GdCuS2 (P21/c)

The starting structure is Materials Project mp-510471.

Method
VASP relaxed the atoms and the lattice in PBE+U, with PBE PAW potentials (S, Cu, Gd), a 520 eV cutoff, Gaussian smearing of 0.05 eV, U = 6 eV on Gd f and 4×3×4 k-points along the computed cell's own vectors. The spins are collinear and spin–orbit coupling is left out, so no moment has an orbital part. An atom's moment is the part within a sphere round it, so the atoms' moments needn't add up to the cell's. In a test, a search of spin orders like the one below ended with antiparallel spins for three in four known antiferromagnets, and with parallel ones for seven in eight ferromagnets.

Computing times, on virtual CPUs of a shared server
Method | k-points | Work | Runs | Total CPU time
PBE+U (VASP) | 4×3×4 | 1 cell of 16 atoms, relaxed | 7 | 26 h
A total includes any relaxation, mostly from another method's geometry, and further runs for band edges, spin states, other properties or references, whose cells and meshes can differ.

The PBE+U formation energy is against the pure elements, each relaxed by the same method. It includes the fitted corrections of Wang et al. (2021) that the Materials Project uses: −0.503 eV for each S. In a test on known compounds, such values lay typically 0.05 eV per atom from measured enthalpies, and over 0.18 in one case of ten. It doesn't show whether the crystal is stable against other compounds.

Structure
The crystal is monoclinic (P21/c). Its 16-atom cell in fractional coordinates:
a, b, c = 6.433, 7.082, 6.811 Å; α, β, γ = 90°, 97.38°, 90°
S 0.5902 0.3857 0.7798
S 0.4098 0.8857 0.7202
S 0.4098 0.6143 0.2202
S 0.5902 0.1143 0.2798
S 0.9225 0.7734 0.0023
S 0.0775 0.2734 0.4977
S 0.0775 0.2266 0.9977
S 0.9225 0.7266 0.5023
Cu 0.5793 0.8386 0.0499
Cu 0.4207 0.3386 0.4501
Cu 0.4207 0.1614 0.9501
Cu 0.5793 0.6614 0.5499
Gd 0.1925 0.9509 0.3008
Gd 0.8075 0.4509 0.1992
Gd 0.8075 0.0491 0.6992
Gd 0.1925 0.5491 0.8008

Spin moments in μB, in the same order of atoms:
PBE+U: 0.00 0.00 0.00 0.00 0.00 0.00 0.00 0.00 0.00 0.00 0.00 0.00 6.87 −6.87 6.87 −6.87

Results
Property | Method and value
Net spin moment of the 16-atom cell | PBE+U gives 0.00 μB
Formation energy | PBE+U gives −1.614 eV/atom
Volume | PBE+U gives 19.23 Å³ per atom

In PBE+U the state given has antiparallel spins that cancel, and a gap at the computed k-points. Its spins started with sizes of 7 μB on Gd. The crystal was first relaxed from a start with parallel spins, and two other patterns of signs were then tried at that geometry. The lower lay 1 meV per atom of Gd below the first state, so it was relaxed in its turn and is the one given. The first had parallel spins, with a net moment of 28.00 μB for this cell. So small a difference leaves the true order open. The relaxation kept the symmetry of the atoms and their starting spins. Any distortions of under 0.02 Å were then averaged out.